Relaxed structures: Sn2OF2

A uniaxial stress strained Sn2OF2 along [001]. Positive strain is tensile. The atoms and the rest of the lattice relaxed, so that the only stress is the imposed one.

Sn2OF2 (C2/m), -0.75% uniaxial strain along [001], relaxed in rev-vdW-DF2 (VASP):
{"group": "C2/m", "cell": {"a": 9.248, "b": 7.919, "c": 5.141, "beta": 98.01}, "sites": [["F", "8j", 0.1743, 0.3114, 0.2015], ["O", "4i", 0.11, 0.5, 0.6952], ["Sn", "4h", 0, 0.2902, 0.5], ["Sn", "4i", 0.2121, 0, 0.0093]]}

Sn2OF2 (C2/m), -1.5% uniaxial strain along [001], relaxed in rev-vdW-DF2 (VASP):
{"group": "C2/m", "cell": {"a": 9.294, "b": 7.928, "c": 5.102, "beta": 97.88}, "sites": [["F", "8j", 0.176, 0.3117, 0.2041], ["O", "4i", 0.1085, 0.5, 0.6974], ["Sn", "4h", 0, 0.2904, 0.5], ["Sn", "4i", 0.2122, 0, 0.0107]]}

Sn2OF2 (C2/m), -2.25% uniaxial strain along [001], relaxed in rev-vdW-DF2 (VASP):
{"group": "C2/m", "cell": {"a": 9.336, "b": 7.939, "c": 5.063, "beta": 97.73}, "sites": [["F", "8j", 0.1777, 0.3121, 0.2065], ["O", "4i", 0.1071, 0.5, 0.6996], ["Sn", "4h", 0, 0.2907, 0.5], ["Sn", "4i", 0.2123, 0, 0.0122]]}

Sn2OF2 (C2/m), -2.25% uniaxial strain along [001], other dimensions held, relaxed in rev-vdW-DF2 (VASP):
{"group": "C2/m", "cell": {"a": 9.206, "b": 7.907, "c": 5.063, "beta": 97.89}, "sites": [["F", "8j", 0.1772, 0.3112, 0.2048], ["O", "4i", 0.1092, 0.5, 0.6979], ["Sn", "4h", 0, 0.2896, 0.5], ["Sn", "4i", 0.2092, 0, 0.0107]]}
